Relaxed structures: GdOF

In GdOF, every Gd atom was replaced by Y, La or Tb. Each began in the structure of GdOF, and the atoms and the lattice relaxed within its symmetry.

LaOF (R-3m), held on the lattice of GdOF, relaxed in PBEsol (VASP):
{"group": "R-3m", "cell": {"a": 3.836, "c": 19.167}, "sites": [["F", "6c", 0, 0, 0.3698], ["La", "6c", 0, 0, 0.2434], ["O", "6c", 0, 0, 0.1221]]}
